Relaxed structures: CV2

The amount of Sn in CV2 was varied, by putting it in place of one V atom in cells of 27, 18 and 9 atoms. In each cell the atoms and the lattice relaxed.

CV2 (P-3m1), relaxed in rev-vdW-DF2 (VASP):
{"group": "P-3m1", "cell": {"a": 2.876, "c": 4.497}, "sites": [["C", "1a", 0, 0, 0], ["V", "2d", "1/3", "2/3", 0.2552]]}

CV2 (P-3m1), relaxed in revTPSS (VASP):
{"group": "P-3m1", "cell": {"a": 2.868, "c": 4.494}, "sites": [["C", "1a", 0, 0, 0], ["V", "2d", "1/3", "2/3", 0.2567]]}

Sn substituting for V in CV2 (P-3m1), 5.56% Sn, relaxed in r2SCAN (our DFT code):
{"group": "R3m", "cell": {"a": 8.696, "c": 13.684}, "sites": [["C", "9b", 0.1031, 0.5516, 0.5508], ["C", "9b", 0.1107, 0.5554, 0.2207], ["C", "9b", 0.1109, 0.2219, 0.2233], ["Sn", "3a", 0, 0, 0.9932], ["V", "3a", 0, 0, 0.3089], ["V", "3a", 0, 0, 0.6364], ["V", "9b", 0.2209, 0.1104, 0.8034], ["V", "9b", 0.2215, 0.443, 0.809], ["V", "9b", 0.2221, 0.4442, 0.1373], ["V", "18c", 0.0003, 0.3328, 0.638]]}

Sn substituting for V in CV2 (P-3m1), 5.56% Sn, relaxed in PBEsol (our DFT code):
{"group": "R3m", "cell": {"a": 8.645, "c": 13.613}, "sites": [["C", "9b", 0.1034, 0.5517, 0.5512], ["C", "9b", 0.1107, 0.5553, 0.2205], ["C", "9b", 0.1109, 0.2218, 0.2233], ["Sn", "3a", 0, 0, 0.9935], ["V", "3a", 0, 0, 0.3085], ["V", "3a", 0, 0, 0.6358], ["V", "9b", 0.2204, 0.1102, 0.8036], ["V", "9b", 0.2216, 0.4433, 0.8092], ["V", "9b", 0.222, 0.444, 0.1374], ["V", "18c", 0.0002, 0.3326, 0.6377]]}

Sn substituting for V in CV2 (P-3m1), 5.56% Sn, relaxed in HSE06 (our DFT code):
{"group": "R3m", "cell": {"a": 8.622, "c": 13.575}, "sites": [["C", "9b", 0.1019, 0.551, 0.5505], ["C", "9b", 0.1108, 0.5554, 0.2207], ["C", "9b", 0.1108, 0.2217, 0.2236], ["Sn", "3a", 0, 0, 0.9927], ["V", "3a", 0, 0, 0.3099], ["V", "3a", 0, 0, 0.6364], ["V", "9b", 0.2209, 0.1104, 0.8032], ["V", "9b", 0.2218, 0.4436, 0.8088], ["V", "9b", 0.222, 0.444, 0.1371], ["V", "18c", 0.0004, 0.3344, 0.3049]]}

Sn substituting for V in CV2 (P-3m1), 8.33% Sn, relaxed in r2SCAN (our DFT code):
{"group": "P31m", "cell": {"a": 5.029, "c": 9.23}, "sites": [["C", "3c", 0, 0.6521, 0.9867], ["C", "3c", 0, 0.6698, 0.5044], ["Sn", "1a", 0, 0, 0.1615], ["V", "1a", 0, 0, 0.6246], ["V", "2b", "1/3", "2/3", 0.1133], ["V", "2b", "1/3", "2/3", 0.628], ["V", "3c", 0, 0.324, 0.869], ["V", "3c", 0, 0.3443, 0.3836]]}

Sn substituting for V in CV2 (P-3m1), 8.33% Sn, relaxed in PBEsol (our DFT code):
{"group": "P31m", "cell": {"a": 5.0, "c": 9.184}, "sites": [["C", "3c", 0, 0.6527, 0.9865], ["C", "3c", 0, 0.67, 0.5048], ["Sn", "1a", 0, 0, 0.162], ["V", "1a", 0, 0, 0.6245], ["V", "2b", "1/3", "2/3", 0.1128], ["V", "2b", "1/3", "2/3", 0.6276], ["V", "3c", 0, 0.3234, 0.8687], ["V", "3c", 0, 0.3441, 0.3843]]}

Sn substituting for V in CV2 (P-3m1), 8.33% Sn, relaxed in HSE06 (our DFT code):
{"group": "P31m", "cell": {"a": 4.984, "c": 9.181}, "sites": [["C", "3c", 0, 0.3302, 0.4952], ["C", "3c", 0, 0.3483, 0.014], ["Sn", "1a", 0, 0, 0.8378], ["V", "1a", 0, 0, 0.3752], ["V", "2b", "1/3", "2/3", 0.3714], ["V", "2b", "1/3", "2/3", 0.8876], ["V", "3c", 0, 0.6558, 0.6162], ["V", "3c", 0, 0.6762, 0.131]]}

Sn substituting for V in CV2 (P-3m1), 16.7% Sn, relaxed in r2SCAN (our DFT code):
9
Lattice="-4.4024 2.5417 0 -4.4024 -2.5417 0 -1.4675 2.5417 4.7171" pbc="T T T"
V -5.87 1.694 1.049
V -2.935 1.694 1.079
Sn -4.402 -0.847 1.535
V -7.245 0.858 3.58
V -4.458 0.922 3.58
V -5.907 3.304 3.58
C -7.414 2.569 4.633
C -4.341 2.594 4.633
C -5.855 5.004 4.633

Sn substituting for V in CV2 (P-3m1), 16.7% Sn, relaxed in PBEsol (our DFT code):
9
Lattice="-4.3742 2.5254 0 -4.3742 -2.5254 0 -1.4581 2.5254 4.697" pbc="T T T"
V -5.832 1.684 1.042
V -2.916 1.684 1.069
Sn -4.374 -0.842 1.531
V -7.198 0.851 3.564
V -4.428 0.918 3.564
V -5.871 3.282 3.564
C -7.364 2.549 4.616
C -4.317 2.577 4.616
C -5.816 4.975 4.616

Sn substituting for V in CV2 (P-3m1), 16.7% Sn, relaxed in rev-vdW-DF2 (VASP):
9
Lattice="-4.4023 2.5417 0 -4.4023 -2.5417 0 -1.4674 2.5417 4.721" pbc="T T T"
V -5.87 1.694 1.051
V -2.935 1.694 1.078
Sn -4.402 -0.847 1.549
V -7.24 0.855 3.579
V -4.458 0.927 3.579
V -5.911 3.301 3.579
C -7.413 2.566 4.637
C -4.344 2.595 4.637
C -5.853 5.006 4.637

Sn substituting for V in CV2 (P-3m1), 16.7% Sn, relaxed in revTPSS (VASP):
9
Lattice="-4.3837 2.5309 0 -4.3837 -2.5309 0 -1.4612 2.5309 4.701" pbc="T T T"
V -5.845 1.687 1.069
V -2.922 1.687 1.099
Sn -4.384 -0.844 1.521
V -7.218 0.845 3.549
V -4.429 0.919 3.549
V -5.888 3.297 3.549
C -7.377 2.552 4.623
C -4.33 2.582 4.623
C -5.827 4.99 4.623

Sn substituting for V in CV2 (P-3m1), 16.7% Sn, relaxed in HSE06 (our DFT code):
9
Lattice="-4.3608 2.5177 0 -4.3608 -2.5177 0 -1.4536 2.5177 4.7027" pbc="T T T"
V -5.814 1.678 1.038
V -2.907 1.678 1.078
Sn -4.361 -0.839 1.536
V -7.179 0.853 3.572
V -4.417 0.909 3.572
V -5.847 3.273 3.572
C -7.346 2.546 4.616
C -4.297 2.571 4.616
C -5.8 4.954 4.616
